Computed properties of RuNi2Cd (Fm-3m)

RuNi2Cd was built from RuNi2Sn (Fm-3m; itself made from Ni2MnIn by substitution) by replacing Sn by Cd.

Method
VASP relaxed the cell in PBEsol, with PBE PAW potentials (Ni, Ru_pv, Cd), a 500 eV cutoff, Gaussian smearing of 0.1 eV. A copy was also relaxed with the machine-learned potential SevenNet-l3i5 and SCAN (VASP).

Computing times, on virtual CPUs of a shared server
Method | k-points | One run
PBEsol (VASP) | 11×11×11 | 75 s on 1 CPU
SCAN (VASP) | 11×11×11 | 4.9 min on 2 CPUs
SevenNet-l3i5 | n/a | under 1 s on 1 CPU
One run is the wall time to compute the 4-atom cell from scratch, at fixed geometry with those k-points, plus any analysis of its bands, orbitals and charges, which differs between methods.

A machine-learned potential finds that this structure, once disturbed, distorts and gains at least 29 meV per atom. The density of states is a broadened average over interpolated bands, and can be 20% or more from the value at the Fermi level itself. The Fermi velocity is from interpolated bands, which at times puts it 10 to 20% too low. Bulk RuNi2Cd was computed with parallel spins. At its relaxed geometry under PBEsol, one antiparallel start ends about 35 meV per magnetic atom higher, and no other order was tried.

Properties
Property | Method and value
Formation energy (eV/atom) | PBEsol gives 0.319, SevenNet-l3i5 gives 0.261
Spin moment per atom (μB) | PBEsol gives 0.53, SCAN gives 0.72
Volume per atom (Å³) | PBEsol gives 13.28, SevenNet-l3i5 gives 13.81
Density of states at E_F (states/eV per atom) | PBEsol gives 1.37, SCAN gives 0.97
Mean Fermi velocity (10⁵ m/s) | PBEsol gives 1.6, SCAN gives 2.7

It has no band gap in PBEsol, and the states at the Fermi level are mainly Ni d and Ru d.

Stability
At 0 K, SevenNet-l3i5 finds almost no stiffness against one strain. In PBEsol it is unstable against its elements.

Structure
The crystal is cubic (Fm-3m). Its primitive cell in extended XYZ format, in Å:
4
Lattice="0 2.9837 2.9837 2.9837 0 2.9837 2.9837 2.9837 0" pbc="T T T"
Ni 4.476 4.476 4.476
Ni 1.492 1.492 1.492
Ru 2.984 2.984 2.984
Cd 0 0 0